Relaxed structures from a DFT study of Ti on Ga's site in GaP (F-43m)

They can include metastable forms, forms that only their symmetry keeps from distorting, and reference structures, such as a clean host or a free molecule. Many lattices were held, and may come from another functional.

A supercell with the defect (31 Ga, 32 P and 1 Ti atoms, charge +1), relaxed in r2SCAN:
64
Lattice="0 10.9335 0 -10.9335 0 0 0 0 10.9335" pbc="T T T"
Ga -2.755 2.752 0.022
Ga -5.467 5.464 0.001
Ga 0 5.464 0.001
Ga -8.178 8.175 0.022
Ga -5.467 10.93 0.001
Ti 0 10.929 0.001
P -9.552 1.378 1.382
P -4.107 1.364 1.368
P -6.831 4.1 1.371
P -1.368 4.104 1.368
P -9.566 6.823 1.368
P -4.103 6.828 1.371
P -1.382 9.549 1.382
P -6.827 9.563 1.368
Ga -5.467 2.734 2.737
Ga -8.197 5.464 2.737
Ga -2.737 5.463 2.737
Ga -5.467 8.194 2.737
Ga -2.755 0.018 2.756
Ga -0.021 2.752 2.756
Ga -10.912 8.175 2.756
Ga -8.178 10.909 2.756
P -6.831 1.367 4.103
P -1.368 1.364 4.107
P -9.563 4.1 4.103
P -4.101 4.098 4.102
P -6.832 6.829 4.102
P -1.371 6.827 4.103
P -9.566 9.563 4.107
P -4.103 9.56 4.103
Ga -8.197 2.734 5.467
Ga -2.737 2.733 5.467
Ga -5.467 5.464 5.467
Ga 0 5.464 5.467
Ga -8.197 8.194 5.467
Ga -2.737 8.194 5.467
Ga -5.467 10.93 5.467
Ga 0 10.93 5.467
P -9.566 1.364 6.827
P -4.103 1.367 6.831
P -6.832 4.098 6.833
P -1.371 4.1 6.831
P -9.563 6.828 6.831
P -4.101 6.829 6.833
P -6.831 9.56 6.831
P -1.367 9.563 6.827
Ga -8.178 0.018 8.179
Ga -5.467 2.734 8.197
Ga -10.912 2.752 8.179
Ga -8.197 5.464 8.197
Ga -2.737 5.464 8.197
Ga -5.467 8.194 8.197
Ga -0.021 8.175 8.179
Ga -2.755 10.909 8.179
P -6.827 1.364 9.566
P -1.381 1.378 9.553
P -9.566 4.104 9.567
P -4.103 4.1 9.563
P -6.831 6.828 9.563
P -1.368 6.823 9.566
P -9.552 9.549 9.552
P -4.107 9.563 9.567
Ga -8.178 2.752 10.913
Ga -2.755 8.175 10.913

A supercell with the defect (107 Ga, 108 P and 1 Ti atoms, charge +1), relaxed in r2SCAN:
216
Lattice="0 16.4002 0 -16.4002 0 0 0 0 16.4002" pbc="T T T"
Ga -10.923 0 0
Ga -5.478 0 0
Ti 0 0 0
Ga -8.2 2.736 0
Ga -2.758 2.758 0.023
Ga -5.471 5.471 0.004
Ga 0 5.478 0
Ga -13.664 8.2 0
Ga -8.2 8.2 0
Ga -2.736 8.2 0
Ga -10.929 10.929 0.004
Ga 0 10.923 0
Ga -13.642 13.642 0.023
Ga -8.2 13.664 0
P -15.019 1.381 1.381
P -9.564 1.367 1.367
P -4.111 1.368 1.368
P -12.296 4.104 1.37
P -6.835 4.102 1.367
P -1.368 4.111 1.368
P -15.033 6.836 1.367
P -9.566 6.834 1.367
P -4.102 6.835 1.367
P -12.298 9.565 1.367
P -6.834 9.566 1.367
P -1.367 9.564 1.367
P -15.032 12.29 1.368
P -9.565 12.299 1.367
P -4.104 12.296 1.37
P -12.29 15.032 1.368
P -6.836 15.033 1.367
P -1.381 15.019 1.381
Ga -8.2 0 2.736
Ga -10.928 2.733 2.733
Ga -5.475 2.74 2.74
Ga -13.667 5.472 2.733
Ga -8.201 5.469 2.735
Ga -2.74 5.475 2.74
Ga -10.932 8.199 2.735
Ga -5.469 8.201 2.735
Ga 0 8.2 2.736
Ga -13.66 10.925 2.74
Ga -8.199 10.932 2.735
Ga -2.733 10.928 2.733
Ga -10.925 13.66 2.74
Ga -5.472 13.667 2.733
Ga -2.758 0.023 2.758
Ga -0.023 2.758 2.758
Ga -16.377 13.642 2.758
Ga -13.642 16.377 2.758
P -12.296 1.37 4.104
P -6.835 1.367 4.102
P -1.368 1.368 4.111
P -15.03 4.104 4.104
P -9.567 4.101 4.101
P -4.102 4.102 4.102
P -12.3 6.833 4.101
P -6.834 6.834 4.101
P -1.367 6.835 4.102
P -15.033 9.565 4.102
P -9.566 9.566 4.101
P -4.101 9.567 4.101
P -12.299 12.299 4.102
P -6.833 12.3 4.101
P -1.37 12.296 4.104
P -15.032 15.032 4.111
P -9.565 15.033 4.102
P -4.104 15.03 4.104
Ga -5.471 0.004 5.471
Ga 0 0 5.478
Ga -13.667 2.733 5.472
Ga -8.201 2.735 5.469
Ga -2.74 2.74 5.475
Ga -10.933 5.468 5.468
Ga -5.469 5.469 5.469
Ga -0.004 5.471 5.471
Ga -13.665 8.199 5.469
Ga -8.2 8.2 5.468
Ga -2.735 8.201 5.469
Ga -16.396 10.929 5.471
Ga -10.931 10.931 5.469
Ga -5.468 10.933 5.468
Ga -13.66 13.66 5.475
Ga -8.199 13.665 5.469
Ga -2.733 13.667 5.472
Ga -10.929 16.396 5.471
P -15.033 1.367 6.836
P -9.566 1.367 6.834
P -4.102 1.367 6.835
P -12.3 4.101 6.833
P -6.834 4.101 6.834
P -1.367 4.102 6.835
P -15.033 6.834 6.834
P -9.567 6.833 6.833
P -4.101 6.834 6.834
P -12.299 9.566 6.834
P -6.833 9.567 6.833
P -1.367 9.566 6.834
P -15.033 12.299 6.835
P -9.566 12.299 6.834
P -4.101 12.3 6.833
P -12.298 15.033 6.835
P -6.834 15.033 6.834
P -1.367 15.033 6.836
Ga -13.664 0 8.2
Ga -8.2 0 8.2
Ga -2.736 0 8.2
Ga -10.932 2.735 8.199
Ga -5.469 2.735 8.201
Ga 0 2.736 8.2
Ga -13.665 5.469 8.199
Ga -8.2 5.468 8.2
Ga -2.735 5.469 8.201
Ga -10.932 8.2 8.2
Ga -5.468 8.2 8.2
Ga 0 8.2 8.2
Ga -13.665 10.932 8.201
Ga -8.2 10.932 8.2
Ga -2.735 10.932 8.199
Ga -10.932 13.665 8.201
Ga -5.469 13.665 8.199
Ga 0 13.664 8.2
P -12.298 1.367 9.565
P -6.834 1.367 9.566
P -1.367 1.367 9.564
P -15.033 4.102 9.565
P -9.566 4.101 9.566
P -4.101 4.101 9.567
P -12.299 6.834 9.566
P -6.833 6.833 9.567
P -1.367 6.834 9.566
P -15.033 9.566 9.566
P -9.567 9.567 9.567
P -4.101 9.566 9.566
P -12.3 12.3 9.567
P -6.834 12.299 9.566
P -1.367 12.299 9.565
P -15.033 15.033 9.564
P -9.566 15.033 9.566
P -4.102 15.033 9.565
Ga -10.929 0.004 10.929
Ga 0 0 10.923
Ga -13.66 2.74 10.925
Ga -8.199 2.735 10.932
Ga -2.733 2.733 10.928
Ga -16.396 5.471 10.929
Ga -10.931 5.469 10.931
Ga -5.468 5.468 10.933
Ga -13.665 8.201 10.932
Ga -8.2 8.2 10.932
Ga -2.735 8.199 10.932
Ga -10.933 10.933 10.933
Ga -5.469 10.931 10.931
Ga -0.004 10.929 10.929
Ga -13.667 13.667 10.928
Ga -8.201 13.665 10.932
Ga -2.74 13.66 10.925
Ga -5.471 16.396 10.929
P -15.032 1.368 12.29
P -9.565 1.367 12.298
P -4.104 1.37 12.296
P -12.299 4.102 12.299
P -6.833 4.101 12.3
P -1.37 4.104 12.296
P -15.033 6.835 12.298
P -9.566 6.834 12.299
P -4.101 6.833 12.3
P -12.3 9.567 12.3
P -6.834 9.566 12.299
P -1.367 9.565 12.298
P -15.03 12.296 12.296
P -9.567 12.3 12.3
P -4.102 12.299 12.299
P -12.296 15.03 12.296
P -6.835 15.033 12.298
P -1.368 15.032 12.29
Ga -13.642 0.023 13.642
Ga -16.377 2.758 13.642
Ga -0.023 13.642 13.642
Ga -2.758 16.377 13.642
Ga -8.2 0 13.664
Ga -10.925 2.74 13.66
Ga -5.472 2.733 13.667
Ga -13.66 5.475 13.66
Ga -8.199 5.469 13.665
Ga -2.733 5.472 13.667
Ga -10.932 8.201 13.665
Ga -5.469 8.199 13.665
Ga 0 8.2 13.664
Ga -13.667 10.928 13.667
Ga -8.201 10.932 13.665
Ga -2.74 10.925 13.66
Ga -10.928 13.667 13.667
Ga -5.475 13.66 13.66
P -12.29 1.368 15.032
P -6.836 1.367 15.033
P -1.381 1.381 15.019
P -15.032 4.111 15.032
P -9.565 4.102 15.033
P -4.104 4.104 15.03
P -12.298 6.835 15.033
P -6.834 6.834 15.033
P -1.367 6.836 15.033
P -15.033 9.564 15.033
P -9.566 9.566 15.033
P -4.102 9.565 15.033
P -12.296 12.296 15.03
P -6.835 12.299 15.033
P -1.368 12.29 15.032
P -15.019 15.019 15.019
P -9.564 15.033 15.033
P -4.111 15.032 15.032
Ga -13.642 2.758 16.377
Ga -10.929 5.471 16.396
Ga -5.471 10.929 16.396
Ga -2.758 13.642 16.377

A supercell with the defect (31 Ga, 32 P and 1 Ti atoms, charge +1), relaxed in HSE06 with r2SCAN's correction to the forces for the k-mesh:
64
Lattice="0 10.9251 0 -10.9251 0 0 0 0 10.9251" pbc="T T T"
Ga -5.463 0 0.001
Ga -2.753 2.752 0.023
Ga -5.463 5.462 0.001
Ga -0.001 5.462 0.001
Ga -8.173 8.172 0.023
Ti -0.002 10.923 0.002
P -9.546 1.379 1.376
P -4.103 1.367 1.366
P -6.826 4.099 1.368
P -1.366 4.105 1.366
P -9.558 6.822 1.366
P -4.099 6.826 1.368
P -1.381 9.544 1.381
P -6.821 9.559 1.366
Ga -5.463 2.734 2.735
Ga -8.191 5.462 2.735
Ga -2.735 5.463 2.735
Ga -5.462 8.19 2.735
Ga -2.753 0.022 2.753
Ga -0.023 2.752 2.753
Ga -10.903 8.172 2.753
Ga -8.173 10.902 2.753
P -6.826 1.37 4.098
P -1.366 1.367 4.103
P -9.556 4.099 4.098
P -4.098 4.098 4.098
P -6.827 6.828 4.097
P -1.368 6.826 4.099
P -9.558 9.559 4.103
P -4.099 9.557 4.099
Ga -5.463 0 5.463
Ga -0.001 0 5.463
Ga -8.191 2.734 5.462
Ga -2.735 2.734 5.463
Ga -5.463 5.462 5.463
Ga 0 5.462 5.463
Ga -8.191 8.19 5.463
Ga -2.735 8.19 5.462
P -9.558 1.367 6.821
P -4.098 1.369 6.826
P -6.827 4.098 6.827
P -1.368 4.099 6.826
P -9.556 6.827 6.826
P -4.097 6.828 6.827
P -6.826 9.557 6.826
P -1.366 9.559 6.821
Ga -8.172 0.023 8.172
Ga -5.462 2.734 8.191
Ga -10.902 2.753 8.172
Ga -8.191 5.463 8.191
Ga -2.735 5.462 8.191
Ga -5.463 8.19 8.191
Ga -0.023 8.172 8.173
Ga -2.753 10.902 8.173
P -1.376 1.379 9.546
P -9.546 9.548 9.546
P -6.821 1.367 9.558
P -9.558 4.105 9.558
P -4.098 4.099 9.556
P -6.826 6.827 9.556
P -1.366 6.822 9.558
P -4.103 9.559 9.558
Ga -8.172 2.753 10.902
Ga -2.753 8.172 10.903

A supercell with the defect (31 Ga, 32 P and 1 Ti atoms, charge +1), relaxed in PBEsol with r2SCAN's correction to the forces for the k-mesh:
64
Lattice="0 10.9486 0 -10.9486 0 0 0 0 10.9486" pbc="T T T"
Ga -5.475 0 0
Ga -2.757 2.756 0.021
Ga -5.475 5.474 0.001
Ga 0 5.474 0
Ga -8.193 8.192 0.021
P -9.573 1.376 1.377
P -4.112 1.369 1.368
P -6.84 4.108 1.373
P -1.368 4.114 1.368
P -9.579 6.837 1.368
P -4.106 6.842 1.372
P -6.835 9.581 1.368
P -1.369 9.579 1.369
Ga -5.475 2.739 2.741
Ga -8.21 5.474 2.741
Ga -2.741 5.473 2.741
Ga -5.476 8.208 2.741
Ga -2.756 0.019 2.756
Ga -0.021 2.756 2.757
Ga -10.929 8.193 2.756
Ga -8.193 10.928 2.757
P -6.84 1.373 4.108
P -1.368 1.369 4.112
P -9.576 4.108 4.108
P -4.107 4.107 4.107
P -6.841 6.842 4.107
P -1.372 6.842 4.106
P -9.579 9.58 4.112
P -4.106 9.577 4.106
Ga -5.475 -0.001 5.475
Ga 0 0 5.475
Ga -8.209 2.739 5.476
Ga -2.741 2.739 5.474
Ga -5.475 5.473 5.475
Ga -0.001 5.474 5.475
Ga -8.21 8.207 5.474
Ga -2.741 8.207 5.476
P -9.579 1.369 6.836
P -4.108 1.373 6.84
P -6.841 4.107 6.841
P -1.373 4.108 6.84
P -9.576 6.841 6.84
P -4.107 6.842 6.841
P -6.84 9.576 6.84
P -1.368 9.581 6.835
Ga -8.194 0.018 8.194
Ga -5.476 2.739 8.209
Ga -10.931 2.755 8.194
Ga -8.209 5.473 8.209
Ga -2.741 5.474 8.21
Ga -5.474 8.207 8.21
Ga -0.021 8.192 8.193
Ga -2.757 10.928 8.193
P -6.836 1.369 9.579
P -1.377 1.376 9.573
P -9.579 4.113 9.579
P -4.108 4.108 9.576
P -6.84 6.841 9.576
P -1.368 6.837 9.579
P -9.573 9.571 9.572
P -4.112 9.58 9.579
Ti -10.945 0.003 10.945
Ga -8.194 2.755 10.931
Ga -2.756 8.193 10.929
